Monoclinic HfZr2S2Te3Se from first principles

This crystal was built from HfZr2S2Se4 (Cm; itself made from ZrSe2 by substitution) by replacing 75% of the Se by Te in an ordered pattern.

Structure relaxed by r2SCAN+D3(BJ) in our DFT code. Also run on that structure: the hybrid HSE06+D3(BJ) (our DFT code). Relaxed separately: rVV10 (our DFT code).

Computing times, on virtual CPUs of a shared AMD EPYC server
Method | k-points | One run
r2SCAN+D3(BJ) (our DFT code) | 9×9×4 | 2.3 min on 2 CPUs
r2SCAN+D3(BJ) (VASP) | 9×9×4 | not given
rVV10 (our DFT code) | 9×9×4 | 2.5 min on 1 CPU
TM (VASP) | 9×9×4 | not given
HSE12s (our DFT code) | 9×9×4 | 86 s on 16 CPUs
HSE06+D3(BJ) (our DFT code) | 9×9×4 | 77 s on 16 CPUs
One run is the wall time to compute the 9-atom cell from scratch, at fixed geometry with those k-points, plus any analysis of its bands, orbitals and charges, which differs between methods.

The formation energy's elemental references include the S8 molecule. HSE06+D3(BJ) tends to make a metal's bands too wide and its moments too large, so a GGA is often nearer to measurement. The density of states is a broadened average over interpolated bands, and can be 20% or more from the value at the Fermi level itself.

The crystal is monoclinic (Cm). Its primitive cell in JSON:
{"lattice_angstrom": [[0.0, -3.8133, 0.0], [-7.2363, 1.9066, 0.1567], [2.8747, 0.0, -9.1145]], "species": ["S", "S", "Se", "Te", "Te", "Te", "Zr", "Zr", "Hf"], "fractional": [[0.1862, 0.3724, 0.1586], [0.8522, 0.7045, 0.4882], [0.8126, 0.6252, 0.8423], [0.4597, 0.9194, 0.1951], [0.1296, 0.2591, 0.5284], [0.5451, 0.0901, 0.8011], [0.0038, 0.0077, 0.9994], [0.674, 0.3481, 0.3277], [0.3368, 0.6735, 0.6592]]}

Method | Formation energy (eV/atom) | Volume per atom (Å³) | Density of states within 0.4 eV of E_F (states/eV per atom)
r2SCAN+D3(BJ) | −1.389 | 27.75 | 0.19
HSE06+D3(BJ) | n/a | n/a | 0.13
rVV10 | −1.175 | 28.20 | 0.25

It has no band gap in r2SCAN+D3(BJ). It has none in HSE12s or HSE06+D3(BJ) either.

Its r2SCAN+D3(BJ) energy of mixing from HfZr2S2Se4 and HfZr2S2Te4 in the Cm structure is +6 meV/atom.